Relaxed structures: RhCo

A uniaxial stress strained RhCo along [0001]. Positive strain is tensile. Indices refer to the conventional cell of the ordered crystal (R-3m). On the cubic axes of the simpler crystal in which Co and Rh aren't told apart, [0001] is of the type <111>. The atoms and the rest of the lattice relaxed, so that the only stress is the imposed one.

RhCo (R-3m), -0.8% uniaxial strain along [0001], spin-polarized, relaxed in PBEsol (VASP):
{"group": "R-3m", "cell": {"a": 2.607, "c": 12.383}, "sites": [["Co", "3a", 0, 0, 0], ["Rh", "3b", 0, 0, 0.5]]}

RhCo (R-3m), +0.8% uniaxial strain along [0001], spin-polarized, relaxed in PBEsol (VASP):
{"group": "R-3m", "cell": {"a": 2.6, "c": 12.582}, "sites": [["Co", "3a", 0, 0, 0], ["Rh", "3b", 0, 0, 0.5]]}

RhCo (R-3m), +1.6% uniaxial strain along [0001], spin-polarized, relaxed in PBEsol (VASP):
{"group": "R-3m", "cell": {"a": 2.597, "c": 12.682}, "sites": [["Co", "3a", 0, 0, 0], ["Rh", "3b", 0, 0, 0.5]]}

RhCo (R-3m), +1.6% uniaxial strain along [0001], other dimensions held, spin-polarized, relaxed in PBEsol (VASP):
{"group": "R-3m", "cell": {"a": 2.604, "c": 12.682}, "sites": [["Co", "3a", 0, 0, 0], ["Rh", "3b", 0, 0, 0.5]]}
